Ca4PI5 (C2/m)

Ca4PI5 was modelled from Ca4PBr5 (C2/m) by replacing Br by I.

PBEsol: plane-wave DFT (our DFT code), gave the structure
HSE06: hybrid DFT (our DFT code), relaxed for itself
PET-OMat-S: machine-learned potential, relaxed for itself
r2SCAN: meta-GGA DFT (our DFT code), relaxed for itself

Computing times, on virtual CPUs of a shared AMD EPYC server
Method | k-points | One run
PBEsol (our DFT code) | 7×4×7 | 1.9 min on 1 CPU
r2SCAN (our DFT code) | 7×4×7 | 57 s on 2 CPUs
MS0 (VASP) | 7×4×7 | not given
DD-RSH-CAM (our DFT code) | 4×2×4 | 1.9 min on 2 CPUs
HSE06 (our DFT code) | 4×2×4 | 86 s on 2 CPUs
PET-OMat-S | n/a | under 1 s on 1 CPU
One run is the wall time to compute the 10-atom cell from scratch, at fixed geometry with those k-points, plus any analysis of its bands, orbitals and charges, which differs between methods. One run of DD-RSH-CAM (our DFT code) leaves out the run for its permittivity. Semilocal runs correct the energies, forces and stresses of HSE06 (our DFT code) for a coarse k-mesh, and a single run's time leaves them out.

Spin-orbit coupling is left out of the properties listed below, though the crystal holds I. The formation energy's elemental references include the I2 molecule and orthorhombic P. The HSE06 k-mesh is coarse, which can put its gap about 0.05 eV off.

The crystal is monoclinic (C2/m). Its primitive cell in extended XYZ format, in Å:
10
Lattice="0 4.3069 0 -2.0699 0 8.3827 9.5082 -2.1534 0.0793" pbc="T T T"
P 0 0 0
Ca 2.728 0 0.716
Ca 4.711 2.153 7.746
Ca 7.868 0 6.603
Ca -0.43 2.153 1.859
I -1.035 0 4.191
I 5.921 0 1.472
I 1.518 2.153 6.99
I 4.94 0 5.578
I 2.498 2.153 2.884

At 0 K, PBEsol finds no imaginary vibration at the zone centre.

Property | Method and value
Band gap (eV) | PBEsol gives 1.97, HSE06 gives 3.00, r2SCAN gives 2.48
Formation energy (eV/atom) | PBEsol gives −1.719, HSE06 gives −1.769, PET-OMat-S gives −1.650, r2SCAN gives −1.899
Volume per atom (Å³) | PBEsol gives 34.40, HSE06 gives 36.54, PET-OMat-S gives 36.78, r2SCAN gives 36.18
Mean static permittivity | PBEsol gives 8.7
Bulk modulus (GPa) | PBEsol gives 21, HSE06 gives 18, PET-OMat-S gives 17, r2SCAN gives 20
Harmonic-mean hole mass (m_e) | PBEsol gives 0.76, HSE06 gives 0.85, r2SCAN gives 0.91
Long-wavelength refractive index | PBEsol gives 2.18

In PBEsol the gap is indirect; the valence edge is mainly P p; the conduction edge is mainly Ca d.